Relaxed structures: CsCuO2

In CsCuO2, every Cs atom was replaced by K or Rb. Each began in the structure of CsCuO2, and the atoms and the lattice relaxed within its symmetry.

CsCuO2 (Cmcm), relaxed in r2SCAN (our DFT code):
{"group": "Cmcm", "cell": {"a": 5.324, "b": 12.161, "c": 5.418}, "sites": [["Cs", "4c", 0, 0.1846, 0.75], ["Cu", "4c", 0, 0.4983, 0.75], ["O", "8f", 0, 0.4002, 0.0032]]}

CsCuO2 (Cmcm), relaxed in LDA (VASP):
{"group": "Cmcm", "cell": {"a": 5.058, "b": 11.893, "c": 5.399}, "sites": [["Cs", "4c", 0, 0.1883, 0.75], ["Cu", "4c", 0, 0.4977, 0.75], ["O", "8f", 0, 0.3988, 0.0043]]}

CsCuO2 (Cmcm), relaxed in TM (VASP):
{"group": "Cmcm", "cell": {"a": 5.194, "b": 12.197, "c": 5.454}, "sites": [["Cs", "4c", 0, 0.1855, 0.75], ["Cu", "4c", 0, 0.4976, 0.75], ["O", "8f", 0, 0.3989, 0.0043]]}

CsCuO2 (Cmcm), relaxed in PBEsol+D3(BJ) (SIESTA):
{"group": "Cmcm", "cell": {"a": 5.041, "b": 11.953, "c": 5.455}, "sites": [["Cs", "4c", 0, 0.187, 0.75], ["Cu", "4c", 0, 0.4973, 0.75], ["O", "8f", 0, 0.3979, 0.0047]]}

KCuO2 (Cmcm), relaxed in r2SCAN (our DFT code):
{"group": "Cmcm", "cell": {"a": 4.418, "b": 11.592, "c": 5.393}, "sites": [["Cu", "4c", 0, 0.4977, 0.75], ["K", "4c", 0, 0.1981, 0.75], ["O", "8f", 0, 0.3949, 0.0044]]}

KCuO2 (Cmcm), relaxed in PBEsol (our DFT code):
{"group": "Cmcm", "cell": {"a": 4.473, "b": 11.442, "c": 5.4}, "sites": [["Cu", "4c", 0, 0.4975, 0.75], ["K", "4c", 0, 0.1964, 0.75], ["O", "8f", 0, 0.3936, 0.0049]]}

KCuO2 (Cmcm), relaxed in PBEsol+D3(BJ) (SIESTA):
{"group": "Cmcm", "cell": {"a": 4.151, "b": 11.531, "c": 5.419}, "sites": [["Cu", "4c", 0, 0.4967, 0.75], ["K", "4c", 0, 0.2016, 0.75], ["O", "8f", 0, 0.3938, 0.0058]]}

RbCuO2 (Cmcm), relaxed in r2SCAN (our DFT code):
{"group": "Cmcm", "cell": {"a": 4.839, "b": 11.877, "c": 5.406}, "sites": [["Cu", "4c", 0, 0.498, 0.75], ["O", "8f", 0, 0.3976, 0.0038], ["Rb", "4c", 0, 0.1915, 0.75]]}

RbCuO2 (Cmcm), relaxed in PBEsol (our DFT code):
{"group": "Cmcm", "cell": {"a": 4.856, "b": 11.699, "c": 5.418}, "sites": [["Cu", "4c", 0, 0.4978, 0.75], ["O", "8f", 0, 0.3962, 0.0042], ["Rb", "4c", 0, 0.1904, 0.75]]}

RbCuO2 (Cmcm), relaxed in LDA (VASP):
{"group": "Cmcm", "cell": {"a": 4.633, "b": 11.6, "c": 5.384}, "sites": [["Cu", "4c", 0, 0.4974, 0.75], ["O", "8f", 0, 0.3961, 0.0048], ["Rb", "4c", 0, 0.194, 0.75]]}

RbCuO2 (Cmcm), relaxed in TM (VASP):
{"group": "Cmcm", "cell": {"a": 4.73, "b": 11.914, "c": 5.446}, "sites": [["Cu", "4c", 0, 0.4974, 0.75], ["O", "8f", 0, 0.3964, 0.0047], ["Rb", "4c", 0, 0.1923, 0.75]]}

RbCuO2 (Cmcm), relaxed in PBEsol+D3(BJ) (SIESTA):
{"group": "Cmcm", "cell": {"a": 4.581, "b": 11.767, "c": 5.437}, "sites": [["Cu", "4c", 0, 0.4971, 0.75], ["O", "8f", 0, 0.3962, 0.0051], ["Rb", "4c", 0, 0.1942, 0.75]]}

RbCuO2 (Cmcm), held on the lattice of CsCuO2, relaxed in r2SCAN (our DFT code):
{"group": "Cmcm", "cell": {"a": 5.324, "b": 12.162, "c": 5.418}, "sites": [["Cu", "4c", 0, 0.4987, 0.75], ["O", "8f", 0, 0.3994, 0.0029], ["Rb", "4c", 0, 0.1903, 0.75]]}

RbCuO2 (Cmcm), held on the lattice of CsCuO2, relaxed in PBEsol (our DFT code):
{"group": "Cmcm", "cell": {"a": 5.275, "b": 11.962, "c": 5.435}, "sites": [["Cu", "4c", 0, 0.4985, 0.75], ["O", "8f", 0, 0.398, 0.0033], ["Rb", "4c", 0, 0.1898, 0.75]]}

RbCuO2 (Cmcm), held on the lattice of CsCuO2, relaxed in TM (VASP):
{"group": "Cmcm", "cell": {"a": 5.194, "b": 12.196, "c": 5.454}, "sites": [["Cu", "4c", 0, 0.4977, 0.75], ["O", "8f", 0, 0.398, 0.0044], ["Rb", "4c", 0, 0.1889, 0.75]]}

RbCuO2 (Cmcm), held on the lattice of CsCuO2, relaxed in PBEsol+D3(BJ) (SIESTA):
{"group": "Cmcm", "cell": {"a": 5.041, "b": 11.952, "c": 5.455}, "sites": [["Cu", "4c", 0, 0.4978, 0.75], ["O", "8f", 0, 0.3971, 0.0043], ["Rb", "4c", 0, 0.1891, 0.75]]}
